Relaxed structures: AlNO4

Shear strain was applied to AlNO4 between [0001] and [1-100]. The strain is the decrease of the right angle between them, in hundredths of a radian. Only the atoms relaxed in the strained cells.

AlNO4 (P3121), +1.5% shear strain between [0001] and [1-100], relaxed in r2SCAN (VASP):
{"group": "C2", "cell": {"a": 7.658, "b": 4.421, "c": 10.461, "beta": 90.86}, "sites": [["Al", "2a", 0, 0.4588, 0], ["Al", "4c", 0.2343, 0.7701, 0.6665], ["N", "2b", 0, 0.4635, 0.5], ["N", "4c", 0.2318, 0.7687, 0.1667], ["O", "4c", 0.0301, 0.6405, 0.605], ["O", "4c", 0.0698, 0.6473, 0.1418], ["O", "4c", 0.1403, 0.2797, 0.4753], ["O", "4c", 0.1667, 0.2234, 0.9379], ["O", "4c", 0.1929, 0.1376, 0.7278], ["O", "4c", 0.2092, 0.0715, 0.1909]]}

AlNO4 (P3121), +1.5% shear strain between [0001] and [1-100], relaxed in PBEsol (VASP):
{"group": "C2", "cell": {"a": 7.643, "b": 4.412, "c": 10.483, "beta": 90.86}, "sites": [["Al", "2a", 0, 0.4587, 0], ["Al", "4c", 0.2346, 0.77, 0.6665], ["N", "2b", 0, 0.4632, 0.5], ["N", "4c", 0.2313, 0.7689, 0.1667], ["O", "4c", 0.0284, 0.6397, 0.6053], ["O", "4c", 0.0688, 0.6461, 0.1432], ["O", "4c", 0.1412, 0.2792, 0.4767], ["O", "4c", 0.1683, 0.2213, 0.9382], ["O", "4c", 0.1925, 0.1408, 0.7276], ["O", "4c", 0.2089, 0.0731, 0.1896]]}

AlNO4 (P3121), +3% shear strain between [0001] and [1-100], relaxed in r2SCAN (VASP):
{"group": "C2", "cell": {"a": 7.659, "b": 4.421, "c": 10.462, "beta": 91.72}, "sites": [["Al", "2a", 0, 0.4535, 0], ["Al", "4c", 0.2367, 0.7723, 0.6664], ["N", "2b", 0, 0.4639, 0.5], ["N", "4c", 0.2318, 0.7689, 0.1667], ["O", "4c", 0.0316, 0.6409, 0.605], ["O", "4c", 0.07, 0.6453, 0.1415], ["O", "4c", 0.1399, 0.28, 0.4751], ["O", "4c", 0.1679, 0.2239, 0.9376], ["O", "4c", 0.1914, 0.1383, 0.7274], ["O", "4c", 0.2081, 0.0717, 0.1905]]}

AlNO4 (P3121), +3% shear strain between [0001] and [1-100], relaxed in PBEsol (VASP):
{"group": "C2", "cell": {"a": 7.643, "b": 4.412, "c": 10.484, "beta": 91.72}, "sites": [["Al", "2a", 0, 0.453, 0], ["Al", "4c", 0.2372, 0.7723, 0.6664], ["N", "2b", 0, 0.4639, 0.5], ["N", "4c", 0.2312, 0.769, 0.1667], ["O", "4c", 0.03, 0.6405, 0.6053], ["O", "4c", 0.069, 0.6436, 0.143], ["O", "4c", 0.1408, 0.2799, 0.4766], ["O", "4c", 0.1698, 0.2218, 0.9379], ["O", "4c", 0.191, 0.1414, 0.7273], ["O", "4c", 0.2076, 0.073, 0.1892]]}

AlNO4 (P3121), +4.5% shear strain between [0001] and [1-100], relaxed in r2SCAN (VASP):
{"group": "C2", "cell": {"a": 7.66, "b": 4.421, "c": 10.464, "beta": 92.58}, "sites": [["Al", "2a", 0, 0.4479, 0], ["Al", "4c", 0.2392, 0.7745, 0.6664], ["N", "2b", 0, 0.4644, 0.5], ["N", "4c", 0.2318, 0.7691, 0.1667], ["O", "4c", 0.0333, 0.6416, 0.605], ["O", "4c", 0.0702, 0.6429, 0.1413], ["O", "4c", 0.1395, 0.2806, 0.4749], ["O", "4c", 0.1693, 0.2245, 0.9373], ["O", "4c", 0.1899, 0.139, 0.727], ["O", "4c", 0.2069, 0.0717, 0.19]]}

AlNO4 (P3121), +4.5% shear strain between [0001] and [1-100], relaxed in PBEsol (VASP):
{"group": "C2", "cell": {"a": 7.644, "b": 4.412, "c": 10.486, "beta": 92.58}, "sites": [["Al", "2a", 0, 0.4469, 0], ["Al", "4c", 0.2399, 0.7746, 0.6665], ["N", "2b", 0, 0.4649, 0.5], ["N", "4c", 0.2312, 0.769, 0.1667], ["O", "4c", 0.0317, 0.6415, 0.6053], ["O", "4c", 0.0692, 0.6408, 0.1428], ["O", "4c", 0.1404, 0.2808, 0.4764], ["O", "4c", 0.1714, 0.2224, 0.9376], ["O", "4c", 0.1894, 0.142, 0.7269], ["O", "4c", 0.206, 0.0729, 0.1887]]}
